Relaxed structures: Ba5Al5Sn

In Ba5Al5Sn, one Sn atom in 4 was replaced by Cd or Bi. All runs used one cell of 44 atoms, in which the atoms and the lattice relaxed.

Ba5Al5Sn (P-6m2), relaxed in r2SCAN:
{"group": "P-6m2", "cell": {"a": 6.064, "c": 11.246}, "sites": [["Al", "2g", 0, 0, 0.3256], ["Al", "3k", 0.178, 0.3559, 0.5], ["Ba", "1a", 0, 0, 0], ["Ba", "2h", "1/3", "2/3", 0.2007], ["Ba", "2i", "2/3", "1/3", 0.3278], ["Sn", "1e", "2/3", "1/3", 0]]}

Ba5Al5Sn (P-6m2), relaxed in PBEsol:
{"group": "P-6m2", "cell": {"a": 5.975, "c": 11.024}, "sites": [["Al", "2g", 0, 0, 0.3198], ["Al", "3k", 0.1771, 0.3543, 0.5], ["Ba", "1a", 0, 0, 0], ["Ba", "2h", "1/3", "2/3", 0.2002], ["Ba", "2i", "2/3", "1/3", 0.3279], ["Sn", "1e", "2/3", "1/3", 0]]}

Ba5Al5Sn (P-6m2), relaxed in HSE06:
{"group": "P-6m2", "cell": {"a": 6.058, "c": 11.231}, "sites": [["Al", "2g", 0, 0, 0.3243], ["Al", "3k", 0.3549, 0.1774, 0.5], ["Ba", "1a", 0, 0, 0], ["Ba", "2h", "1/3", "2/3", 0.3291], ["Ba", "2i", "2/3", "1/3", 0.2003], ["Sn", "1c", "1/3", "2/3", 0]]}

Ba5Al5Sn (P-6m2), relaxed in HSEsol:
{"group": "P-6m2", "cell": {"a": 5.989, "c": 11.105}, "sites": [["Al", "2g", 0, 0, 0.3223], ["Al", "3k", 0.1769, 0.3537, 0.5], ["Ba", "1a", 0, 0, 0], ["Ba", "2h", "1/3", "2/3", 0.1998], ["Ba", "2i", "2/3", "1/3", 0.3284], ["Sn", "1e", "2/3", "1/3", 0]]}

Cd substituting for Sn in Ba5Al5Sn (P-6m2), 1 in 4, relaxed in r2SCAN:
{"group": "P-6m2", "cell": {"a": 12.137, "c": 11.28}, "sites": [["Al", "2i", "2/3", "1/3", 0.3247], ["Al", "3k", 0.078, 0.156, 0.5], ["Al", "3k", 0.5781, 0.1562, 0.5], ["Al", "6m", 0.076, 0.4209, 0.5], ["Al", "6n", 0.1678, 0.3357, 0.3254], ["Ba", "1e", "2/3", "1/3", 0], ["Ba", "2g", 0, 0, 0.2013], ["Ba", "2h", "1/3", "2/3", 0.3325], ["Ba", "3j", 0.1661, 0.3323, 0], ["Ba", "6n", 0.3327, 0.1664, 0.3276], ["Ba", "6n", 0.5036, 0.0071, 0.2054], ["Cd", "1c", "1/3", "2/3", 0], ["Sn", "3j", 0.3324, 0.1662, 0]]}

Cd substituting for Sn in Ba5Al5Sn (P-6m2), 1 in 4, relaxed in PBEsol:
{"group": "P-6m2", "cell": {"a": 11.941, "c": 11.078}, "sites": [["Al", "2h", "1/3", "2/3", 0.3189], ["Al", "3k", 0.2452, 0.4904, 0.5], ["Al", "3k", 0.5095, 0.2547, 0.5], ["Al", "6m", 0.0099, 0.2563, 0.5], ["Al", "6n", 0.3313, 0.1656, 0.3191], ["Ba", "1c", "1/3", "2/3", 0], ["Ba", "2g", 0, 0, 0.3326], ["Ba", "2i", "2/3", "1/3", 0.2008], ["Ba", "3j", 0.3336, 0.1668, 0], ["Ba", "6n", 0.1702, 0.3403, 0.2051], ["Ba", "6n", 0.5003, 0.0007, 0.3276], ["Cd", "1a", 0, 0, 0], ["Sn", "3j", 0.5005, 0.001, 0]]}

Cd substituting for Sn in Ba5Al5Sn (P-6m2), 1 in 4, relaxed in HSE06:
{"group": "P-6m2", "cell": {"a": 12.147, "c": 11.259}, "sites": [["Al", "2i", "2/3", "1/3", 0.3241], ["Al", "3k", 0.0782, 0.1563, 0.5], ["Al", "3k", 0.5779, 0.1558, 0.5], ["Al", "6m", 0.0759, 0.4207, 0.5], ["Al", "6n", 0.1682, 0.3363, 0.3243], ["Ba", "1e", "2/3", "1/3", 0], ["Ba", "2g", 0, 0, 0.2019], ["Ba", "2h", "1/3", "2/3", 0.3343], ["Ba", "3j", 0.1645, 0.3291, 0], ["Ba", "6n", 0.3329, 0.1664, 0.3287], ["Ba", "6n", 0.5037, 0.0075, 0.2056], ["Cd", "1c", "1/3", "2/3", 0], ["Sn", "3j", 0.3331, 0.1665, 0]]}

Cd substituting for Sn in Ba5Al5Sn (P-6m2), 1 in 4, relaxed in HSEsol:
{"group": "P-6m2", "cell": {"a": 11.995, "c": 11.146}, "sites": [["Al", "2i", "2/3", "1/3", 0.3219], ["Al", "3k", 0.0785, 0.1571, 0.5], ["Al", "3k", 0.5784, 0.1567, 0.5], ["Al", "6m", 0.0762, 0.42, 0.5], ["Al", "6n", 0.1681, 0.3362, 0.322], ["Ba", "1e", "2/3", "1/3", 0], ["Ba", "2g", 0, 0, 0.201], ["Ba", "2h", "1/3", "2/3", 0.3342], ["Ba", "3j", 0.1653, 0.3307, 0], ["Ba", "6n", 0.3328, 0.1664, 0.3278], ["Ba", "6n", 0.5038, 0.0076, 0.2054], ["Cd", "1c", "1/3", "2/3", 0], ["Sn", "3j", 0.3328, 0.1664, 0]]}

Bi substituting for Sn in Ba5Al5Sn (P-6m2), 1 in 4, relaxed in r2SCAN:
{"group": "P-6m2", "cell": {"a": 12.124, "c": 11.264}, "sites": [["Al", "2i", "2/3", "1/3", 0.3263], ["Al", "3k", 0.0781, 0.1562, 0.5], ["Al", "3k", 0.5772, 0.1544, 0.5], ["Al", "6m", 0.0786, 0.4226, 0.5], ["Al", "6n", 0.167, 0.334, 0.3246], ["Ba", "1e", "2/3", "1/3", 0], ["Ba", "2g", 0, 0, 0.2036], ["Ba", "2h", "1/3", "2/3", 0.3268], ["Ba", "3j", 0.1649, 0.3298, 0], ["Ba", "6n", 0.3327, 0.1663, 0.3275], ["Ba", "6n", 0.5022, 0.0044, 0.2049], ["Bi", "1c", "1/3", "2/3", 0], ["Sn", "3j", 0.3338, 0.1669, 0]]}

Bi substituting for Sn in Ba5Al5Sn (P-6m2), 1 in 4, relaxed in PBEsol:
{"group": "P-6m2", "cell": {"a": 11.944, "c": 11.051}, "sites": [["Al", "2h", "1/3", "2/3", 0.32], ["Al", "3k", 0.1561, 0.5781, 0.5], ["Al", "3k", 0.1571, 0.0785, 0.5], ["Al", "6m", 0.4219, 0.0787, 0.5], ["Al", "6n", 0.3338, 0.1669, 0.3191], ["Ba", "1c", "1/3", "2/3", 0], ["Ba", "2g", 0, 0, 0.2027], ["Ba", "2i", "2/3", "1/3", 0.3271], ["Ba", "3j", 0.3301, 0.1651, 0], ["Ba", "6n", 0.0036, 0.5018, 0.2038], ["Ba", "6n", 0.1664, 0.3328, 0.3274], ["Bi", "1e", "2/3", "1/3", 0], ["Sn", "3j", 0.1669, 0.3337, 0]]}

Bi substituting for Sn in Ba5Al5Sn (P-6m2), 1 in 4, relaxed in HSE06:
{"group": "P-6m2", "cell": {"a": 12.119, "c": 11.241}, "sites": [["Al", "2h", "1/3", "2/3", 0.3249], ["Al", "3k", 0.155, 0.5775, 0.5], ["Al", "3k", 0.1563, 0.0782, 0.5], ["Al", "6m", 0.4225, 0.0785, 0.5], ["Al", "6n", 0.334, 0.167, 0.3236], ["Ba", "1c", "1/3", "2/3", 0], ["Ba", "2g", 0, 0, 0.203], ["Ba", "2i", "2/3", "1/3", 0.3281], ["Ba", "3j", 0.3298, 0.1649, 0], ["Ba", "6n", 0.0041, 0.502, 0.2045], ["Ba", "6n", 0.1664, 0.3327, 0.3287], ["Bi", "1e", "2/3", "1/3", 0], ["Sn", "3j", 0.1669, 0.3338, 0]]}

Bi substituting for Sn in Ba5Al5Sn (P-6m2), 1 in 4, relaxed in HSEsol:
{"group": "P-6m2", "cell": {"a": 11.978, "c": 11.124}, "sites": [["Al", "2h", "1/3", "2/3", 0.3226], ["Al", "3k", 0.1559, 0.578, 0.5], ["Al", "3k", 0.1571, 0.0785, 0.5], ["Al", "6m", 0.4221, 0.0788, 0.5], ["Al", "6n", 0.334, 0.167, 0.3216], ["Ba", "1c", "1/3", "2/3", 0], ["Ba", "2g", 0, 0, 0.2026], ["Ba", "2i", "2/3", "1/3", 0.3272], ["Ba", "3j", 0.3299, 0.1649, 0], ["Ba", "6n", 0.0041, 0.502, 0.2038], ["Ba", "6n", 0.1664, 0.3328, 0.3278], ["Bi", "1e", "2/3", "1/3", 0], ["Sn", "3j", 0.1669, 0.3338, 0]]}
